Relaxed structures: CsBr

In CsBr, every Br atom was replaced by Cl or I. Each began in the structure of CsBr, and the atoms and the lattice relaxed within its symmetry.

CsI (Pm-3m), held on the lattice of CsBr, relaxed in PBE (GPAW):
{"group": "Pm-3m", "cell": {"a": 4.392}, "sites": [["Cs", "1a", 0, 0, 0], ["I", "1b", 0.5, 0.5, 0.5]]}
